Relaxed structures: Ag2SnSSe2

Films of Ag2SnSSe2 with (010) faces were cut to different thicknesses. Each has the bulk's composition, and bare surfaces. Indices refer to the conventional cell of the ordered crystal (Cmc21). The in-plane lattice was held at the bulk's, and all atoms relaxed.

Ag2SnSSe2 (Cmc21), relaxed in r2SCAN+rVV10:
{"group": "Cmc2_1", "cell": {"a": 12.501, "b": 7.324, "c": 6.825}, "sites": [["Ag", "8b", 0.1469, 0.16, 0.9982], ["S", "4a", 0, 0.3515, 0.151], ["Se", "8b", 0.1697, 0.1781, 0.6177], ["Sn", "4a", 0, 0.3316, 0.5198]]}

The (010) surface of Ag2SnSSe2 (Cmc21), 3.6 Å film, relaxed in HSE06:
12
Lattice="6.8539 0 0 0 12.7683 0 0 0 14.3851" pbc="T T F"
Se 5.882 4.27 6.118
Se 5.882 8.498 6.118
S 5.694 0 6.724
Sn 0.127 6.384 6.751
Ag 0.11 2.13 7.144
Ag 0.11 10.638 7.144
Ag 3.537 4.254 7.245
Ag 3.537 8.514 7.245
Sn 3.554 0 7.638
S 2.267 6.384 7.665
Se 2.455 2.114 8.271
Se 2.455 10.654 8.271

The (010) surface of Ag2SnSSe2 (Cmc21), 3.6 Å film, relaxed in PBEsol:
12
Lattice="6.811 0 0 0 12.5009 0 0 0 14.3851" pbc="T T F"
Se 5.808 4.117 6.131
Se 5.808 8.384 6.131
Sn 0.132 6.25 6.726
S 5.714 0 6.777
Ag 0.116 2.083 7.155
Ag 3.522 4.167 7.234
Ag 3.522 8.334 7.234
Ag 0.116 10.418 7.155
S 2.308 6.25 7.611
Sn 3.537 0 7.663
Se 2.402 2.134 8.258
Se 2.402 10.367 8.258

The (010) surface of Ag2SnSSe2 (Cmc21), 3.6 Å film, relaxed in r2SCAN:
12
Lattice="6.8531 0 0 0 12.6703 0 0 0 14.3851" pbc="T T F"
Se 5.869 4.209 6.109
Se 5.869 8.461 6.109
Sn 0.128 6.335 6.726
S 5.709 0 6.752
Ag 0.114 2.116 7.16
Ag 3.54 4.219 7.229
Ag 3.54 8.451 7.229
Ag 0.114 10.554 7.16
S 2.283 6.335 7.637
Sn 3.555 0 7.663
Se 2.443 2.126 8.28
Se 2.443 10.544 8.28

The (010) surface of Ag2SnSSe2 (Cmc21), 3.6 Å film, relaxed in r2SCAN+rVV10:
12
Lattice="6.8256 0 0 0 12.4997 0 0 0 14.3851" pbc="T T F"
Se 5.843 4.125 6.057
Se 5.843 8.375 6.057
S 5.664 0 6.749
Sn 0.119 6.25 6.685
Ag 0.131 2.086 7.186
Ag 3.544 4.164 7.203
Ag 3.544 8.335 7.203
Ag 0.131 10.414 7.186
S 2.252 6.25 7.64
Sn 3.532 0 7.704
Se 2.43 2.125 8.332
Se 2.43 10.374 8.332

The (010) surface of Ag2SnSSe2 (Cmc21), 7.2 Å film, relaxed in HSE06:
24
Lattice="6.8539 0 0 0 12.7683 0 0 0 18.0029" pbc="T T F"
Se 6.307 4.374 6.388
Se 6.307 8.394 6.388
Se 2.22 2.148 7.184
Ag 3.874 4.14 7.183
Ag 3.874 8.628 7.183
Se 2.22 10.621 7.184
S 5.744 0 7.712
Sn 0.037 6.384 7.727
Sn 3.287 0 7.965
S 2.6 6.384 7.955
Ag 6.426 2.694 8.328
Ag 6.426 10.074 8.328
Ag 2.997 2.695 9.678
Ag 2.997 10.074 9.678
Sn 6.714 0 10.042
S 6.027 6.384 10.052
S 2.317 0 10.295
Sn 3.464 6.384 10.28
Se 5.647 2.148 10.823
Ag 0.447 4.139 10.824
Ag 0.447 8.629 10.824
Se 5.647 10.62 10.823
Se 2.88 4.374 11.619
Se 2.88 8.395 11.619

The (010) surface of Ag2SnSSe2 (Cmc21), 7.2 Å film, relaxed in PBEsol:
24
Lattice="6.811 0 0 0 12.5009 0 0 0 18.0029" pbc="T T F"
Se 6.228 4.246 6.399
Se 6.228 8.255 6.399
Se 2.134 2.173 7.216
Se 2.134 10.328 7.216
Ag 3.886 4.033 7.353
Ag 3.886 8.467 7.353
S 5.739 0 7.685
Sn 0.083 6.25 7.748
Sn 3.261 0 7.948
S 2.666 6.25 7.911
Ag 6.389 2.583 8.317
Ag 6.389 9.918 8.317
Ag 2.978 2.584 9.689
Ag 2.978 9.916 9.689
Sn 6.666 0 10.059
S 6.071 6.25 10.097
S 2.333 0 10.321
Sn 3.488 6.25 10.26
Ag 0.479 4.033 10.655
Ag 0.479 8.468 10.655
Se 5.537 2.173 10.788
Se 5.537 10.328 10.788
Se 2.821 4.245 11.609
Se 2.821 8.255 11.609

The (010) surface of Ag2SnSSe2 (Cmc21), 7.2 Å film, relaxed in r2SCAN:
24
Lattice="6.8531 0 0 0 12.6703 0 0 0 18.0029" pbc="T T F"
Se 6.294 4.329 6.368
Se 6.294 8.341 6.368
Se 2.195 2.147 7.174
Se 2.195 10.523 7.174
Ag 3.904 4.086 7.28
Ag 3.904 8.584 7.28
S 5.758 0 7.698
Sn 0.06 6.335 7.715
Sn 3.286 0 7.957
S 2.632 6.335 7.951
Ag 6.399 2.689 8.34
Ag 6.399 9.981 8.34
Ag 2.969 2.69 9.667
Ag 2.969 9.98 9.667
Sn 6.713 0 10.05
S 6.058 6.335 10.056
S 2.331 0 10.308
Sn 3.486 6.335 10.292
Ag 0.477 4.086 10.728
Ag 0.477 8.584 10.728
Se 5.621 2.147 10.831
Se 5.621 10.523 10.831
Se 2.867 4.329 11.639
Se 2.867 8.341 11.639

The (010) surface of Ag2SnSSe2 (Cmc21), 7.2 Å film, relaxed in r2SCAN+rVV10:
24
Lattice="6.8256 0 0 0 12.4997 0 0 0 18.0029" pbc="T T F"
Se 6.268 4.254 6.343
Se 6.268 8.245 6.343
Se 2.169 2.129 7.174
Se 2.169 10.371 7.174
Ag 3.9 4.041 7.294
Ag 3.9 8.458 7.294
S 5.749 0 7.687
Sn 0.057 6.25 7.701
Sn 3.284 0 7.962
S 2.619 6.25 7.967
Ag 6.369 2.662 8.349
Ag 6.369 9.838 8.349
Ag 2.954 2.662 9.657
Ag 2.954 9.837 9.657
Sn 6.696 0 10.045
S 6.032 6.25 10.041
S 2.336 0 10.319
Sn 3.469 6.25 10.306
Ag 0.486 4.042 10.713
Ag 0.486 8.458 10.713
Se 5.581 2.129 10.832
Se 5.581 10.371 10.832
Se 2.855 4.254 11.664
Se 2.855 8.246 11.664

The (010) surface of Ag2SnSSe2 (Cmc21), 10.9 Å film, relaxed in HSE06:
36
Lattice="6.8539 0 0 0 12.7683 0 0 0 21.6206" pbc="T T F"
S 5.773 0 6.295
Se 6.223 4.34 6.413
Se 6.223 8.428 6.413
Sn 3.646 0 7.189
Ag 3.787 4.207 7.186
Ag 3.787 8.561 7.186
Se 2.372 2.074 7.619
Se 2.372 10.694 7.619
Ag 6.492 2.017 7.671
Sn 6.759 6.384 7.717
Ag 6.492 10.751 7.671
S 2.482 6.384 7.887
Ag 3.353 1.996 10.103
S 5.826 6.384 10.055
Ag 3.353 10.772 10.103
Sn 3.308 6.384 10.215
Se 6.006 2.108 10.293
Se 6.006 10.661 10.293
Se 2.579 4.276 11.332
Se 2.579 8.492 11.332
Sn 6.735 0 11.409
Ag 6.78 4.388 11.522
Ag 6.78 8.381 11.522
S 2.399 0 11.57
S 5.909 0 13.738
Sn 3.332 0 13.907
Se 5.799 4.31 14.006
Ag 3.065 4.367 13.954
Ag 3.065 8.401 13.954
Se 5.799 8.458 14.006
Ag 0.36 2.177 14.439
Sn 0.219 6.384 14.436
Ag 0.36 10.592 14.439
Se 2.796 2.044 15.212
Se 2.796 10.724 15.212
S 2.346 6.384 15.329

The (010) surface of Ag2SnSSe2 (Cmc21), 10.9 Å film, relaxed in PBEsol:
36
Lattice="6.811 0 0 0 12.5009 0 0 0 21.6206" pbc="T T F"
S 5.738 0 6.525
Se 6.176 4.228 6.529
Se 6.176 8.273 6.529
Ag 3.822 4.008 7.424
Ag 3.822 8.493 7.424
Sn 3.589 0 7.468
Se 2.168 2.081 7.58
Se 2.168 10.42 7.58
S 2.601 6.25 7.838
Ag 6.265 2.024 7.87
Sn 0.009 6.25 7.862
Ag 6.265 10.477 7.87
Ag 3.447 1.921 9.842
Ag 3.447 10.58 9.842
Sn 3.381 6.25 10.193
S 5.909 6.25 10.22
Se 5.975 2.166 10.437
Se 5.975 10.335 10.437
Se 2.569 4.084 11.187
Se 2.569 8.417 11.187
S 2.503 0 11.404
Sn 6.786 0 11.432
Ag 0.041 4.329 11.783
Ag 0.041 8.172 11.783
Sn 3.414 0 13.763
S 6.006 0 13.786
Ag 2.858 4.226 13.754
Ag 2.858 8.275 13.754
Se 5.572 4.17 14.044
Se 5.572 8.331 14.044
Ag 0.415 2.243 14.2
Sn 0.182 6.25 14.157
Ag 0.415 10.258 14.2
Se 2.77 2.022 15.096
S 2.331 6.25 15.1
Se 2.77 10.479 15.096

The (010) surface of Ag2SnSSe2 (Cmc21), 10.9 Å film, relaxed in r2SCAN:
36
Lattice="6.8531 0 0 0 12.6703 0 0 0 21.6206" pbc="T T F"
S 5.75 0 6.467
Se 6.242 4.307 6.455
Se 6.242 8.363 6.455
Sn 3.588 0 7.327
Ag 3.854 4.049 7.322
Ag 3.854 8.621 7.322
Se 2.213 2.076 7.534
Se 2.213 10.595 7.534
Ag 6.3 2.075 7.836
S 2.574 6.335 7.826
Sn 6.843 6.335 7.781
Ag 6.3 10.596 7.836
Ag 3.466 1.934 9.843
Ag 3.466 10.736 9.843
S 5.906 6.335 10.126
Sn 3.383 6.335 10.165
Se 6.029 2.157 10.45
Se 6.029 10.514 10.45
Se 2.603 4.179 11.175
Se 2.603 8.492 11.175
S 2.48 0 11.498
Sn 6.809 0 11.46
Ag 0.04 4.401 11.782
Ag 0.04 8.269 11.782
Sn 3.416 0 13.844
S 6 0 13.798
Ag 2.873 4.26 13.789
Ag 2.873 8.41 13.789
Se 5.639 4.26 14.091
Se 5.639 8.411 14.091
Ag 0.427 2.286 14.302
Sn 0.161 6.335 14.297
Ag 0.427 10.384 14.302
Se 2.816 2.028 15.17
S 2.323 6.335 15.157
Se 2.816 10.642 15.17

The (010) surface of Ag2SnSSe2 (Cmc21), 10.9 Å film, relaxed in r2SCAN+rVV10:
36
Lattice="6.8256 0 0 0 12.4997 0 0 0 21.6206" pbc="T T F"
S 5.71 0 6.44
Se 6.235 4.22 6.481
Se 6.235 8.28 6.481
Sn 3.558 0 7.335
Ag 3.857 3.97 7.36
Ag 3.857 8.53 7.36
Se 2.151 2.057 7.53
Se 2.151 10.443 7.53
Sn 0.014 6.25 7.794
S 2.59 6.25 7.808
Ag 6.211 2.006 7.92
Ag 6.211 10.494 7.92
Ag 3.494 1.874 9.773
Ag 3.494 10.626 9.773
Sn 3.396 6.25 10.142
S 5.909 6.25 10.137
Se 6.007 2.159 10.508
Se 6.007 10.341 10.508
Se 2.594 4.091 11.117
Se 2.594 8.408 11.117
S 2.496 0 11.487
Sn 6.809 0 11.483
Ag 0.081 4.376 11.851
Ag 0.081 8.124 11.851
Ag 2.799 4.244 13.704
Ag 2.799 8.256 13.704
Sn 3.427 0 13.83
S 6.003 0 13.816
Se 5.564 4.193 14.094
Se 5.564 8.307 14.094
Ag 0.445 2.28 14.264
Sn 0.145 6.25 14.289
Ag 0.445 10.219 14.264
Se 2.822 2.03 15.143
Se 2.822 10.47 15.143
S 2.298 6.25 15.184
